Relaxed structures: RhIn

In RhIn, one In atom in 16 was replaced by Fe, Sb or Bi. All runs used one cell of 32 atoms, in which the atoms and the lattice relaxed.

Fe substituting for In in RhIn (Pm-3m), 1 in 16, spin-polarized, relaxed in r2SCAN:
{"group": "Fm-3m", "cell": {"a": 12.767}, "sites": [["Fe", "4a", 0, 0, 0], ["In", "4b", 0, 0, 0.5], ["In", "8c", 0.25, 0.25, 0.25], ["In", "24d", 0, 0.25, 0.25], ["In", "24e", 0, 0, 0.2475], ["Rh", "32f", 0.123, 0.123, 0.123], ["Rh", "32f", 0.125, 0.125, 0.375]]}

Fe substituting for In in RhIn (Pm-3m), 1 in 16, spin-polarized, relaxed in PBEsol:
{"group": "Fm-3m", "cell": {"a": 12.704}, "sites": [["Fe", "4a", 0, 0, 0], ["In", "4b", 0, 0, 0.5], ["In", "8c", 0.25, 0.25, 0.25], ["In", "24d", 0, 0.25, 0.25], ["In", "24e", 0, 0, 0.2474], ["Rh", "32f", 0.123, 0.123, 0.123], ["Rh", "32f", 0.125, 0.125, 0.375]]}

Fe substituting for In in RhIn (Pm-3m), 1 in 16, spin-polarized, relaxed in r2SCAN+rVV10:
{"group": "Fm-3m", "cell": {"a": 12.717}, "sites": [["Fe", "4a", 0, 0, 0], ["In", "4b", 0, 0, 0.5], ["In", "8c", 0.25, 0.25, 0.25], ["In", "24d", 0, 0.25, 0.25], ["In", "24e", 0, 0, 0.2476], ["Rh", "32f", 0.1231, 0.1231, 0.1231], ["Rh", "32f", 0.125, 0.125, 0.375]]}

Sb substituting for In in RhIn (Pm-3m), 1 in 16, relaxed in r2SCAN:
{"group": "Fm-3m", "cell": {"a": 12.832}, "sites": [["In", "4b", 0, 0, 0.5], ["In", "8c", 0.25, 0.25, 0.25], ["In", "24d", 0, 0.25, 0.25], ["In", "24e", 0, 0, 0.2543], ["Rh", "32f", 0.1217, 0.1217, 0.1217], ["Rh", "32f", 0.1262, 0.1262, 0.3738], ["Sb", "4a", 0, 0, 0]]}

Sb substituting for In in RhIn (Pm-3m), 1 in 16, relaxed in PBEsol:
{"group": "Fm-3m", "cell": {"a": 12.774}, "sites": [["In", "4b", 0, 0, 0.5], ["In", "8c", 0.25, 0.25, 0.25], ["In", "24d", 0, 0.25, 0.25], ["In", "24e", 0, 0, 0.2541], ["Rh", "32f", 0.1219, 0.1219, 0.1219], ["Rh", "32f", 0.1261, 0.1261, 0.3739], ["Sb", "4a", 0, 0, 0]]}

Sb substituting for In in RhIn (Pm-3m), 1 in 16, relaxed in r2SCAN+rVV10:
{"group": "Fm-3m", "cell": {"a": 12.781}, "sites": [["In", "4b", 0, 0, 0.5], ["In", "8c", 0.25, 0.25, 0.25], ["In", "24d", 0, 0.25, 0.25], ["In", "24e", 0, 0, 0.2542], ["Rh", "32f", 0.1219, 0.1219, 0.1219], ["Rh", "32f", 0.1261, 0.1261, 0.3739], ["Sb", "4a", 0, 0, 0]]}

Bi substituting for In in RhIn (Pm-3m), 1 in 16, relaxed in r2SCAN:
{"group": "Fm-3m", "cell": {"a": 12.872}, "sites": [["Bi", "4a", 0, 0, 0], ["In", "4b", 0, 0, 0.5], ["In", "8c", 0.25, 0.25, 0.25], ["In", "24d", 0, 0.25, 0.25], ["In", "24e", 0, 0, 0.2534], ["Rh", "32f", 0.1252, 0.1252, 0.3748], ["Rh", "32f", 0.1258, 0.1258, 0.1258]]}

Bi substituting for In in RhIn (Pm-3m), 1 in 16, relaxed in PBEsol:
{"group": "Fm-3m", "cell": {"a": 12.816}, "sites": [["Bi", "4a", 0, 0, 0], ["In", "4b", 0, 0, 0.5], ["In", "8c", 0.25, 0.25, 0.25], ["In", "24d", 0, 0.25, 0.25], ["In", "24e", 0, 0, 0.2527], ["Rh", "32f", 0.1251, 0.1251, 0.3749], ["Rh", "32f", 0.1263, 0.1263, 0.1263]]}

Bi substituting for In in RhIn (Pm-3m), 1 in 16, relaxed in r2SCAN+rVV10:
{"group": "Fm-3m", "cell": {"a": 12.818}, "sites": [["Bi", "4a", 0, 0, 0], ["In", "4b", 0, 0, 0.5], ["In", "8c", 0.25, 0.25, 0.25], ["In", "24d", 0, 0.25, 0.25], ["In", "24e", 0, 0, 0.2535], ["Rh", "32f", 0.1253, 0.1253, 0.3747], ["Rh", "32f", 0.1255, 0.1255, 0.1255]]}
